Relaxed structures from a DFT study of Fe on W's site in WSe2 (P63/mmc)

They can include metastable forms and reference structures, such as a clean host or a free molecule. Learned potentials proposed many of the starting structures, and made any amorphous part.

A periodic cell (FeSe36W17, charge -2, atomic moments summing to 3.8 μB), relaxed in r2SCAN+rVV10:
54
Lattice="9.9001 0 0 4.95 8.5737 0 0 0 13.1509" pbc="T T T"
Se 4.965 0.944 1.584
Se 3.284 3.806 1.635
Se 6.603 3.823 1.627
Se 4.96 6.66 1.625
Se 8.267 6.685 1.609
Se 11.544 6.688 1.59
Se 1.641 0.952 1.667
Se 8.294 0.976 1.696
Se 9.891 3.812 1.665
W 3.353 1.884 3.283
W 6.54 1.916 3.288
Fe 9.856 1.861 3.286
W 4.945 4.759 3.285
W 8.233 4.81 3.284
W 11.553 4.82 3.287
W 6.626 7.577 3.286
W 9.909 7.63 3.285
W 13.182 7.563 3.283
Se 1.636 0.95 4.896
Se 8.292 0.979 4.875
Se 3.284 3.805 4.935
Se 6.604 3.825 4.944
Se 9.894 3.814 4.911
Se 4.959 6.661 4.946
Se 4.959 0.942 4.987
Se 8.268 6.683 4.962
Se 11.547 6.692 4.98
Se 3.298 1.905 8.191
Se 6.602 1.905 8.192
Se 9.901 1.908 8.192
Se 4.949 4.763 8.192
Se 8.251 4.763 8.191
Se 11.548 4.762 8.19
Se 6.599 7.621 8.192
Se 9.9 7.622 8.196
Se 13.201 7.623 8.192
W 1.655 0.956 9.858
W 4.954 0.96 9.859
W 8.256 0.958 9.859
W 3.302 3.814 9.859
W 6.605 3.814 9.858
W 9.904 3.817 9.86
W 4.954 6.673 9.859
W 8.252 6.671 9.859
W 11.556 6.67 9.858
Se 3.298 1.904 11.527
Se 6.603 1.905 11.526
Se 9.902 1.906 11.526
Se 4.949 4.762 11.525
Se 8.25 4.762 11.526
Se 11.549 4.762 11.527
Se 6.6 7.622 11.526
Se 9.901 7.62 11.522
Se 13.201 7.623 11.525

A periodic cell (FeSe36W17), relaxed in r2SCAN+rVV10:
54
Lattice="9.9001 0 0 4.95 8.5737 0 0 0 13.1509" pbc="T T T"
Se 4.954 0.965 1.615
Se 3.292 3.802 1.636
Se 6.638 3.805 1.631
Se 4.965 6.615 1.597
Se 8.278 6.699 1.588
Se 11.546 6.7 1.594
Se 9.916 3.834 1.672
Se 1.527 0.984 1.767
Se 8.415 0.994 1.774
W 3.315 1.902 3.29
W 6.591 1.91 3.287
Fe 9.927 2.126 3.282
W 4.962 4.744 3.287
W 8.261 4.831 3.286
W 11.555 4.821 3.288
W 6.592 7.493 3.286
W 13.228 7.503 3.284
W 9.902 7.642 3.286
Se 1.531 0.977 4.817
Se 8.412 0.991 4.8
Se 3.293 3.803 4.941
Se 6.639 3.804 4.943
Se 9.911 3.841 4.905
Se 4.958 0.963 4.96
Se 4.963 6.616 4.973
Se 8.279 6.7 4.985
Se 11.55 6.704 4.979
Se 3.308 1.907 8.201
Se 6.612 1.906 8.201
Se 9.91 1.908 8.201
Se 4.961 4.762 8.204
Se 8.261 4.765 8.203
Se 11.56 4.765 8.202
Se 6.61 7.625 8.203
Se 9.911 7.626 8.205
Se 13.212 7.625 8.202
W 1.665 0.962 9.863
W 4.967 0.963 9.862
W 8.269 0.962 9.863
W 3.316 3.817 9.862
W 6.618 3.816 9.863
W 9.917 3.818 9.862
W 4.968 6.675 9.862
W 8.267 6.678 9.863
W 11.569 6.677 9.862
Se 3.309 1.907 11.524
Se 6.612 1.905 11.524
Se 9.911 1.908 11.523
Se 4.96 4.762 11.521
Se 8.261 4.765 11.522
Se 11.561 4.765 11.522
Se 6.61 7.625 11.523
Se 9.913 7.625 11.521
Se 13.213 7.624 11.523

A periodic cell (FeSe36W17, atomic moments summing to 2.1 μB), relaxed in r2SCAN+rVV10:
54
Lattice="9.9001 0 0 4.95 8.5737 0 0 0 13.1509" pbc="T T T"
Se 4.972 0.947 1.596
Se 3.268 3.797 1.634
Se 6.583 3.822 1.613
Se 4.95 6.649 1.609
Se 8.269 6.681 1.596
Se 11.55 6.694 1.593
Se 1.608 0.955 1.7
Se 8.369 1.021 1.739
Se 9.881 3.777 1.698
W 3.333 1.867 3.284
W 6.558 1.942 3.286
Fe 9.996 1.963 3.284
W 4.932 4.754 3.284
W 8.188 4.807 3.285
W 11.53 4.816 3.284
W 6.606 7.544 3.283
W 9.912 7.629 3.284
W 13.21 7.563 3.282
Se 8.369 1.02 4.829
Se 1.608 0.955 4.868
Se 3.268 3.797 4.934
Se 9.881 3.778 4.87
Se 4.97 0.946 4.973
Se 6.582 3.823 4.958
Se 4.95 6.649 4.957
Se 8.268 6.682 4.972
Se 11.551 6.695 4.974
Se 3.296 1.903 8.196
Se 6.599 1.903 8.196
Se 9.898 1.904 8.197
Se 4.945 4.76 8.199
Se 8.247 4.76 8.197
Se 11.546 4.761 8.196
Se 6.597 7.62 8.198
Se 9.899 7.621 8.2
Se 13.198 7.621 8.196
W 1.651 0.956 9.86
W 4.953 0.957 9.86
W 8.254 0.956 9.86
W 3.299 3.812 9.86
W 6.602 3.812 9.86
W 9.902 3.812 9.86
W 4.951 6.672 9.86
W 8.251 6.671 9.86
W 11.554 6.671 9.86
Se 3.296 1.902 11.524
Se 6.6 1.903 11.524
Se 9.898 1.903 11.522
Se 4.945 4.76 11.521
Se 8.248 4.76 11.522
Se 11.546 4.761 11.523
Se 6.597 7.62 11.523
Se 9.899 7.62 11.52
Se 13.198 7.621 11.524

A periodic cell (FeSe36W17, charge +2), relaxed in r2SCAN+rVV10:
54
Lattice="9.9001 0 0 4.95 8.5737 0 0 0 13.1509" pbc="T T T"
Se 4.953 0.95 1.621
Se 3.296 3.807 1.622
Se 6.602 3.815 1.618
Se 4.955 6.666 1.616
Se 8.267 6.679 1.594
Se 11.547 6.674 1.614
Se 1.579 0.977 1.711
Se 8.336 1.002 1.711
Se 9.887 3.746 1.702
W 3.304 1.905 3.291
W 6.583 1.916 3.291
Fe 9.91 1.918 3.289
W 4.943 4.756 3.288
W 8.218 4.797 3.288
W 11.555 4.77 3.286
W 6.612 7.571 3.288
W 9.897 7.618 3.288
W 13.2 7.591 3.286
Se 1.577 0.976 4.871
Se 8.337 0.997 4.867
Se 9.888 3.746 4.868
Se 4.952 0.95 4.958
Se 3.294 3.811 4.955
Se 6.604 3.816 4.96
Se 4.954 6.665 4.96
Se 8.267 6.679 4.983
Se 11.547 6.674 4.96
Se 3.298 1.9 8.207
Se 6.598 1.899 8.207
Se 9.899 1.902 8.209
Se 4.948 4.762 8.21
Se 8.25 4.76 8.205
Se 11.547 4.76 8.204
Se 6.599 7.62 8.207
Se 9.898 7.62 8.209
Se 13.198 7.62 8.205
W 1.655 0.957 9.866
W 4.955 0.958 9.866
W 8.255 0.958 9.864
W 3.304 3.814 9.864
W 6.608 3.813 9.862
W 9.905 3.816 9.861
W 4.955 6.677 9.866
W 8.255 6.673 9.864
W 11.555 6.673 9.862
Se 3.296 1.904 11.523
Se 6.599 1.904 11.523
Se 9.898 1.905 11.519
Se 4.948 4.761 11.517
Se 8.249 4.762 11.521
Se 11.545 4.763 11.52
Se 6.598 7.622 11.522
Se 9.898 7.618 11.519
Se 13.195 7.622 11.521

A periodic cell (FeSe36W17, charge -4), relaxed in r2SCAN+rVV10:
54
Lattice="9.9001 0 0 4.95 8.5737 0 0 0 13.1509" pbc="T T T"
Se 1.757 0.877 1.536
Se 4.962 0.894 1.561
Se 8.177 0.934 1.58
Se 6.607 3.844 1.646
Se 8.308 6.58 1.624
Se 11.523 6.6 1.609
Se 4.953 6.66 1.627
Se 3.245 3.814 1.669
Se 9.888 3.514 1.993
Fe 9.943 1.269 3.042
W 6.692 7.618 3.238
W 13.125 7.621 3.247
W 3.387 1.868 3.264
W 6.476 1.936 3.267
W 4.937 4.754 3.296
W 9.922 7.583 3.302
W 8.197 4.793 3.395
W 11.539 4.826 3.39
Se 1.595 1.012 4.798
Se 8.334 1.082 4.756
Se 4.957 6.718 4.898
Se 4.958 0.913 4.994
Se 3.29 3.784 4.958
Se 6.555 3.815 4.986
Se 8.24 6.73 4.992
Se 11.588 6.734 5.01
Se 9.877 3.974 5.15
Se 3.291 1.907 8.198
Se 6.607 1.902 8.184
Se 9.895 1.904 8.192
Se 4.949 4.77 8.189
Se 8.235 4.755 8.181
Se 11.547 4.754 8.163
Se 6.6 7.616 8.193
Se 9.902 7.62 8.2
Se 13.194 7.619 8.189
W 1.651 0.949 9.864
W 4.967 0.973 9.862
W 8.243 0.954 9.864
W 3.283 3.828 9.861
W 6.602 3.795 9.865
W 9.905 3.83 9.855
W 8.248 6.647 9.859
W 11.555 6.628 9.858
W 4.952 6.676 9.864
Se 3.296 1.912 11.524
Se 6.608 1.904 11.544
Se 9.897 1.907 11.527
Se 4.948 4.767 11.532
Se 8.242 4.753 11.539
Se 6.607 7.615 11.535
Se 9.902 7.614 11.515
Se 13.19 7.616 11.534
Se 11.541 4.754 11.552

A periodic cell (FeSe36W17, charge -4, atomic moments summing to 3.8 μB), relaxed in r2SCAN+rVV10:
54
Lattice="9.9001 0 0 4.95 8.5737 0 0 0 13.1509" pbc="T T T"
Se 1.656 0.948 1.646
Se 4.958 0.948 1.587
Se 8.249 0.954 1.647
Se 3.288 3.806 1.637
Se 6.606 3.817 1.629
Se 9.899 3.835 1.633
Se 4.958 6.671 1.632
Se 8.264 6.683 1.611
Se 11.548 6.687 1.591
W 3.354 1.879 3.285
W 6.539 1.901 3.283
Fe 9.895 1.908 3.282
W 4.948 4.76 3.284
W 8.244 4.81 3.281
W 11.551 4.824 3.283
W 6.633 7.589 3.288
W 9.907 7.627 3.284
W 13.168 7.571 3.287
Se 1.662 0.945 4.929
Se 8.251 0.951 4.921
Se 3.288 3.807 4.931
Se 6.61 3.817 4.935
Se 9.899 3.826 4.926
Se 4.957 6.668 4.942
Se 4.962 0.946 4.982
Se 8.267 6.68 4.957
Se 11.547 6.683 4.977
Se 3.29 1.912 8.18
Se 6.616 1.902 8.178
Se 9.907 1.919 8.217
Se 4.948 4.768 8.198
Se 8.227 4.754 8.159
Se 11.557 4.758 8.175
Se 6.609 7.608 8.18
Se 9.896 7.634 8.217
Se 13.189 7.622 8.184
W 1.688 0.927 9.859
W 8.242 0.945 9.859
W 4.96 1.014 9.861
W 3.293 3.8 9.86
W 6.615 3.795 9.86
W 9.883 3.874 9.861
W 8.232 6.616 9.859
W 11.565 6.638 9.859
W 4.953 6.69 9.86
Se 3.289 1.913 11.541
Se 6.618 1.902 11.544
Se 9.908 1.917 11.502
Se 4.949 4.767 11.521
Se 11.559 4.758 11.545
Se 6.61 7.609 11.54
Se 9.897 7.631 11.502
Se 13.191 7.622 11.534
Se 8.227 4.755 11.56

A periodic cell (FeSe36W17, charge -3, atomic moments summing to 4.6 μB), relaxed in r2SCAN+rVV10:
54
Lattice="9.9001 0 0 4.95 8.5737 0 0 0 13.1509" pbc="T T T"
Se 4.958 0.947 1.586
Se 8.251 0.957 1.649
Se 3.288 3.806 1.636
Se 6.606 3.819 1.627
Se 9.9 3.831 1.639
Se 4.958 6.673 1.634
Se 8.264 6.683 1.611
Se 11.549 6.689 1.592
Se 1.655 0.951 1.65
W 3.358 1.88 3.286
W 6.539 1.903 3.281
Fe 9.883 1.885 3.284
W 4.948 4.762 3.284
W 8.241 4.809 3.281
W 11.553 4.824 3.282
W 6.633 7.589 3.288
W 9.907 7.628 3.284
W 13.169 7.573 3.288
Se 1.664 0.946 4.929
Se 8.252 0.953 4.922
Se 3.288 3.808 4.932
Se 6.609 3.818 4.935
Se 9.899 3.82 4.92
Se 4.957 6.67 4.942
Se 4.963 0.946 4.981
Se 8.267 6.679 4.958
Se 11.546 6.682 4.977
Se 3.297 1.904 8.187
Se 6.603 1.901 8.187
Se 9.901 1.907 8.194
Se 4.95 4.764 8.194
Se 8.25 4.763 8.189
Se 11.548 4.761 8.187
Se 6.598 7.621 8.188
Se 9.9 7.624 8.197
Se 13.198 7.626 8.185
W 1.659 0.951 9.858
W 4.953 0.965 9.86
W 8.25 0.954 9.859
W 3.299 3.811 9.859
W 6.607 3.808 9.859
W 9.903 3.822 9.861
W 4.951 6.679 9.86
W 8.247 6.669 9.86
W 11.561 6.668 9.859
Se 3.296 1.903 11.533
Se 6.604 1.901 11.534
Se 9.902 1.906 11.525
Se 4.95 4.763 11.525
Se 8.248 4.762 11.53
Se 11.55 4.761 11.531
Se 6.599 7.622 11.531
Se 9.902 7.621 11.522
Se 13.198 7.625 11.532

A periodic cell (FeSe36W17, charge -1, atomic moments summing to 1 μB), relaxed in r2SCAN+rVV10:
54
Lattice="9.9001 0 0 4.95 8.5737 0 0 0 13.1509" pbc="T T T"
Se 4.963 0.949 1.57
Se 3.298 3.792 1.636
Se 6.641 3.8 1.638
Se 9.913 3.848 1.649
Se 4.968 6.609 1.597
Se 8.269 6.704 1.604
Se 11.555 6.702 1.603
Se 1.524 1.005 1.771
Se 8.391 0.999 1.769
W 3.368 1.876 3.287
W 6.548 1.883 3.288
Fe 9.896 2.146 3.287
W 4.965 4.739 3.287
W 8.275 4.825 3.287
W 11.564 4.813 3.286
W 6.577 7.516 3.287
W 13.243 7.508 3.286
W 9.906 7.662 3.287
Se 1.525 1.004 4.807
Se 8.39 0.997 4.806
Se 3.298 3.793 4.937
Se 6.641 3.801 4.936
Se 9.914 3.848 4.925
Se 4.961 0.949 5.005
Se 4.967 6.609 4.975
Se 8.269 6.704 4.97
Se 11.557 6.702 4.97
Se 3.309 1.906 8.197
Se 6.615 1.906 8.197
Se 9.912 1.909 8.197
Se 4.962 4.762 8.199
Se 8.262 4.765 8.2
Se 11.562 4.765 8.199
Se 6.61 7.626 8.198
Se 9.912 7.625 8.202
Se 13.214 7.626 8.197
W 1.663 0.961 9.863
W 4.966 0.961 9.863
W 8.269 0.961 9.863
W 3.316 3.814 9.863
W 6.617 3.815 9.863
W 9.916 3.816 9.863
W 4.966 6.674 9.862
W 8.265 6.676 9.863
W 11.569 6.676 9.862
Se 3.309 1.906 11.528
Se 6.615 1.906 11.528
Se 9.912 1.908 11.529
Se 4.962 4.762 11.526
Se 8.262 4.766 11.525
Se 11.563 4.766 11.525
Se 6.61 7.625 11.527
Se 9.914 7.624 11.523
Se 13.214 7.624 11.527

A periodic cell (FeSe36W17, charge -1, atomic moments summing to 3 μB), relaxed in r2SCAN+rVV10:
54
Lattice="9.9001 0 0 4.95 8.5737 0 0 0 13.1509" pbc="T T T"
Se 4.958 0.942 1.589
Se 3.298 3.813 1.626
Se 6.603 3.824 1.624
Se 4.96 6.663 1.621
Se 8.275 6.682 1.597
Se 11.539 6.682 1.589
Se 1.598 0.98 1.719
Se 8.312 0.99 1.728
Se 9.898 3.752 1.722
W 3.355 1.903 3.285
W 6.533 1.922 3.287
Fe 9.907 1.912 3.284
W 4.947 4.761 3.285
W 8.216 4.818 3.288
W 11.573 4.814 3.286
W 6.627 7.562 3.281
W 9.901 7.622 3.285
W 13.18 7.554 3.282
Se 1.596 0.983 4.848
Se 8.312 0.989 4.842
Se 3.298 3.814 4.944
Se 6.601 3.825 4.948
Se 9.897 3.758 4.854
Se 4.959 6.665 4.945
Se 4.955 0.94 4.982
Se 8.272 6.688 4.972
Se 11.543 6.685 4.979
Se 3.297 1.904 8.196
Se 6.6 1.903 8.196
Se 9.898 1.904 8.196
Se 4.948 4.761 8.197
Se 8.249 4.761 8.197
Se 11.548 4.761 8.196
Se 6.597 7.62 8.197
Se 9.9 7.621 8.198
Se 13.198 7.621 8.196
W 1.653 0.958 9.858
W 4.955 0.959 9.859
W 8.256 0.958 9.859
W 3.304 3.814 9.859
W 6.605 3.814 9.859
W 9.905 3.814 9.859
W 4.954 6.673 9.859
W 8.254 6.673 9.859
W 11.556 6.672 9.859
Se 3.297 1.904 11.522
Se 6.6 1.903 11.522
Se 9.899 1.903 11.522
Se 4.948 4.761 11.521
Se 8.248 4.761 11.521
Se 11.548 4.761 11.522
Se 6.598 7.621 11.521
Se 9.9 7.621 11.52
Se 13.199 7.621 11.522

A periodic cell (FeSe36W17, charge +1, atomic moments summing to 1.1 μB), relaxed in r2SCAN+rVV10:
54
Lattice="9.9001 0 0 4.95 8.5737 0 0 0 13.1509" pbc="T T T"
Se 4.964 0.958 1.609
Se 3.297 3.803 1.628
Se 6.631 3.812 1.626
Se 4.963 6.64 1.603
Se 8.275 6.699 1.585
Se 11.554 6.695 1.602
Se 1.57 0.979 1.726
Se 8.369 0.996 1.731
Se 9.905 3.812 1.682
W 3.327 1.897 3.288
W 6.591 1.909 3.288
Fe 9.922 2.026 3.287
W 4.96 4.75 3.287
W 8.248 4.833 3.287
W 11.559 4.806 3.286
W 6.601 7.53 3.287
W 9.906 7.637 3.287
W 13.227 7.551 3.286
Se 1.571 0.978 4.85
Se 8.369 0.995 4.843
Se 3.297 3.803 4.946
Se 6.631 3.811 4.949
Se 9.905 3.813 4.891
Se 4.964 0.957 4.966
Se 4.963 6.64 4.97
Se 8.275 6.698 4.989
Se 11.555 6.695 4.972
Se 3.309 1.908 8.199
Se 6.613 1.908 8.199
Se 9.912 1.91 8.202
Se 4.961 4.765 8.204
Se 8.262 4.767 8.201
Se 11.561 4.767 8.2
Se 6.611 7.627 8.201
Se 9.912 7.628 8.204
Se 13.212 7.627 8.2
W 1.665 0.963 9.863
W 4.966 0.964 9.862
W 8.267 0.962 9.863
W 3.315 3.817 9.863
W 6.618 3.817 9.863
W 9.916 3.819 9.862
W 4.966 6.678 9.863
W 8.266 6.678 9.863
W 11.568 6.678 9.862
Se 3.31 1.909 11.526
Se 6.613 1.908 11.526
Se 9.911 1.911 11.523
Se 4.961 4.765 11.522
Se 8.263 4.767 11.523
Se 11.561 4.767 11.524
Se 6.611 7.627 11.525
Se 9.913 7.627 11.522
Se 13.212 7.627 11.525

A periodic cell (FeSe36W17, charge -1, atomic moments summing to 2.9 μB), relaxed in r2SCAN+rVV10:
54
Lattice="9.9001 0 0 4.95 8.5737 0 0 0 13.1509" pbc="T T T"
Se 1.678 0.999 1.635
Se 4.969 0.99 1.58
Se 3.306 3.877 1.602
Se 6.604 3.886 1.593
Se 8.29 6.713 1.576
Se 11.547 6.711 1.572
Se 4.972 6.75 1.615
Se 8.276 1.026 1.655
Se 9.898 3.797 1.677
Fe 9.914 1.732 3.246
W 3.357 1.975 3.262
W 6.557 1.994 3.262
W 4.957 4.827 3.262
W 8.219 4.844 3.269
W 11.579 4.844 3.269
W 6.685 7.659 3.257
W 9.919 7.652 3.263
W 13.156 7.651 3.258
Se 1.668 1.007 4.877
Se 4.968 0.989 4.943
Se 8.288 1.035 4.853
Se 9.898 3.827 4.88
Se 3.31 3.875 4.926
Se 6.6 3.884 4.935
Se 4.972 6.755 4.903
Se 8.285 6.722 4.95
Se 11.553 6.72 4.953
Se 3.299 1.907 8.174
Se 6.601 1.908 8.174
Se 9.9 1.907 8.173
Se 4.949 4.766 8.175
Se 8.251 4.763 8.171
Se 11.547 4.763 8.17
Se 6.599 7.623 8.175
Se 9.9 7.623 8.177
Se 13.2 7.623 8.174
W 1.654 0.959 9.838
W 4.954 0.96 9.839
W 8.255 0.959 9.838
W 3.301 3.817 9.838
W 6.605 3.818 9.838
W 9.904 3.816 9.837
W 4.954 6.675 9.839
W 8.254 6.671 9.838
W 11.555 6.671 9.838
Se 3.299 1.907 11.502
Se 6.602 1.907 11.502
Se 9.9 1.907 11.503
Se 4.949 4.765 11.501
Se 8.251 4.762 11.504
Se 11.547 4.762 11.504
Se 6.601 7.622 11.502
Se 9.901 7.621 11.499
Se 13.199 7.623 11.502

A periodic cell (FeSe36W17, charge -1, atomic moments summing to 1 μB), relaxed in r2SCAN+rVV10:
54
Lattice="9.9001 0 0 4.95 8.5737 0 0 0 13.1509" pbc="T T T"
Se 1.689 0.996 1.637
Se 4.98 0.985 1.576
Se 3.291 3.869 1.609
Se 6.563 3.901 1.576
Se 8.291 6.711 1.577
Se 11.549 6.721 1.551
Se 4.963 6.759 1.615
Se 8.342 1.087 1.737
Se 9.885 3.72 1.743
Fe 10.085 1.816 3.265
W 3.363 1.95 3.264
W 6.519 2.038 3.264
W 4.942 4.835 3.263
W 8.156 4.841 3.263
W 11.569 4.873 3.264
W 9.934 7.646 3.263
W 13.154 7.633 3.262
W 6.673 7.653 3.264
Se 8.346 1.091 4.785
Se 9.887 3.717 4.779
Se 1.691 0.994 4.895
Se 3.291 3.87 4.919
Se 4.962 6.759 4.912
Se 4.981 0.984 4.951
Se 6.564 3.901 4.95
Se 8.291 6.71 4.95
Se 11.551 6.724 4.976
Se 3.297 1.906 8.173
Se 6.598 1.906 8.172
Se 9.897 1.904 8.17
Se 4.944 4.764 8.173
Se 8.248 4.76 8.172
Se 11.543 4.761 8.171
Se 6.597 7.62 8.174
Se 9.898 7.623 8.176
Se 13.196 7.624 8.171
W 1.65 0.957 9.836
W 4.953 0.959 9.838
W 8.253 0.958 9.836
W 3.298 3.816 9.836
W 6.6 3.815 9.837
W 9.901 3.811 9.836
W 4.949 6.674 9.836
W 8.251 6.671 9.837
W 11.552 6.671 9.836
Se 3.296 1.905 11.501
Se 6.6 1.905 11.502
Se 9.897 1.903 11.502
Se 4.943 4.764 11.5
Se 8.248 4.76 11.501
Se 11.543 4.761 11.502
Se 6.596 7.621 11.499
Se 9.898 7.62 11.498
Se 13.196 7.623 11.501

A periodic cell (FeSe36W17, charge -1, atomic moments summing to 4.7 μB), relaxed in r2SCAN+rVV10:
54
Lattice="9.9001 0 0 4.95 8.5737 0 0 0 13.1509" pbc="T T T"
Se 4.994 0.985 1.546
Se 8.289 1.015 1.649
Se 3.278 3.848 1.632
Se 6.615 3.872 1.604
Se 9.909 3.873 1.645
Se 4.971 6.703 1.599
Se 8.274 6.737 1.584
Se 11.56 6.761 1.556
Se 1.652 1.01 1.665
Fe 9.832 1.815 3.269
W 3.409 1.897 3.262
W 6.563 1.967 3.265
W 4.953 4.804 3.264
W 8.243 4.859 3.261
W 11.545 4.924 3.263
W 6.629 7.624 3.265
W 13.206 7.617 3.264
W 9.92 7.685 3.263
Se 1.652 1.008 4.863
Se 8.285 1.014 4.881
Se 3.278 3.847 4.894
Se 6.617 3.873 4.922
Se 9.912 3.867 4.876
Se 4.97 6.702 4.93
Se 8.276 6.734 4.942
Se 4.991 0.984 4.981
Se 11.56 6.76 4.97
Se 3.3 1.905 8.171
Se 6.604 1.906 8.173
Se 9.902 1.907 8.171
Se 4.949 4.761 8.172
Se 8.252 4.762 8.171
Se 11.549 4.762 8.169
Se 6.6 7.621 8.172
Se 9.901 7.621 8.176
Se 13.203 7.622 8.173
W 1.655 0.957 9.836
W 4.955 0.959 9.837
W 8.259 0.958 9.836
W 3.303 3.814 9.836
W 6.606 3.816 9.836
W 9.905 3.816 9.837
W 4.956 6.671 9.837
W 8.254 6.671 9.836
W 11.557 6.67 9.836
Se 3.299 1.904 11.502
Se 6.604 1.906 11.5
Se 9.902 1.906 11.502
Se 4.949 4.761 11.501
Se 8.252 4.762 11.502
Se 11.55 4.763 11.503
Se 6.601 7.622 11.5
Se 9.902 7.62 11.497
Se 13.203 7.622 11.5

A periodic cell (FeSe76W37, charge -2, atomic moments summing to 3.8 μB), relaxed in r2SCAN+rVV10:
114
Lattice="-11.5501 -8.5737 0 -13.2001 5.7158 0 -6.6001 0 -13.1509" pbc="T T T"
Se -16.509 -7.629 -11.481
Se -24.74 -4.766 -11.522
Se -21.445 -4.755 -11.522
Se -18.16 -4.754 -11.485
Se -14.863 -4.767 -11.519
Se -26.388 -1.916 -11.538
Se -23.096 -1.9 -11.524
Se -19.8 -1.877 -11.537
Se -16.503 -1.885 -11.537
Se -13.205 -1.907 -11.521
Se -9.915 -1.905 -11.543
Se -11.55 0.942 -11.542
Se -24.754 0.951 -11.523
Se -21.455 0.962 -11.525
Se -18.145 0.963 -11.524
Se -14.842 0.955 -11.526
Se -8.21 0.971 -11.457
Se -19.795 3.807 -11.524
Se -16.478 3.803 -11.542
Fe -18.192 -6.725 -9.862
W -14.801 -6.673 -9.863
W -26.393 -3.814 -9.863
W -23.094 -3.807 -9.862
W -19.829 -3.752 -9.862
W -16.483 -3.761 -9.862
W -13.207 -3.816 -9.862
W -24.751 -0.961 -9.862
W -11.55 -0.952 -9.862
W -8.271 -1.01 -9.864
W -21.446 -0.938 -9.862
W -18.149 -0.941 -9.862
W -14.857 -0.944 -9.862
W -23.109 1.917 -9.862
W -19.801 1.909 -9.863
W -16.485 1.913 -9.863
W -13.187 1.894 -9.862
W -9.953 1.916 -9.861
W -18.117 4.705 -9.863
Se -8.211 0.972 -8.268
Se -16.513 -7.628 -8.248
Se -21.445 -4.754 -8.201
Se -18.159 -4.751 -8.236
Se -14.863 -4.768 -8.206
Se -11.554 -4.765 -8.202
Se -26.389 -1.917 -8.187
Se -23.096 -1.9 -8.2
Se -19.8 -1.877 -8.187
Se -16.502 -1.885 -8.187
Se -13.206 -1.907 -8.204
Se -9.914 -1.905 -8.182
Se -11.551 0.942 -8.182
Se -21.455 0.963 -8.2
Se -18.145 0.963 -8.202
Se -14.842 0.955 -8.199
Se -19.795 3.808 -8.202
Se -16.479 3.803 -8.184
Se -13.19 3.807 -8.202
Se -18.148 -6.668 -4.955
Se -14.85 -6.668 -4.954
Se -11.549 -6.667 -4.951
Se -23.1 -3.809 -4.951
Se -19.799 -3.81 -4.955
Se -16.501 -3.812 -4.956
Se -13.2 -3.811 -4.951
Se -9.901 -3.811 -4.95
Se -21.451 -0.952 -4.95
Se -18.151 -0.953 -4.952
Se -14.849 -0.953 -4.951
Se -11.55 -0.954 -4.951
Se -8.25 -0.951 -4.954
Se -4.949 -0.951 -4.955
Se -19.801 1.904 -4.952
Se -16.5 1.906 -4.952
Se -13.2 1.907 -4.951
Se -9.898 1.906 -4.954
Se -14.849 4.764 -4.951
W -13.199 -7.619 -3.287
W -21.45 -4.761 -3.288
W -18.149 -4.762 -3.29
W -14.85 -4.763 -3.287
W -11.55 -4.762 -3.285
W -8.251 -4.763 -3.286
W -23.1 -1.905 -3.285
W -19.801 -1.906 -3.287
W -16.5 -1.906 -3.289
W -13.199 -1.907 -3.286
W -9.899 -1.906 -3.287
W -6.599 -1.905 -3.289
W -18.15 0.953 -3.287
W -14.849 0.953 -3.287
W -11.549 0.953 -3.288
W -8.248 0.954 -3.289
W -4.949 0.953 -3.289
W -16.5 3.812 -3.288
W -13.199 3.812 -3.286
Se -14.849 -6.668 -1.622
Se -11.55 -6.668 -1.619
Se -23.099 -3.809 -1.619
Se -19.799 -3.811 -1.623
Se -16.501 -3.811 -1.623
Se -13.2 -3.812 -1.619
Se -9.902 -3.811 -1.618
Se -6.6 -3.81 -1.623
Se -21.451 -0.953 -1.619
Se -18.15 -0.953 -1.624
Se -14.851 -0.953 -1.623
Se -11.549 -0.952 -1.622
Se -8.248 -0.952 -1.625
Se -4.95 -0.952 -1.624
Se -16.5 1.906 -1.624
Se -13.199 1.905 -1.622
Se -9.899 1.906 -1.625
Se -6.599 1.906 -1.625
Se -14.85 4.766 -1.621
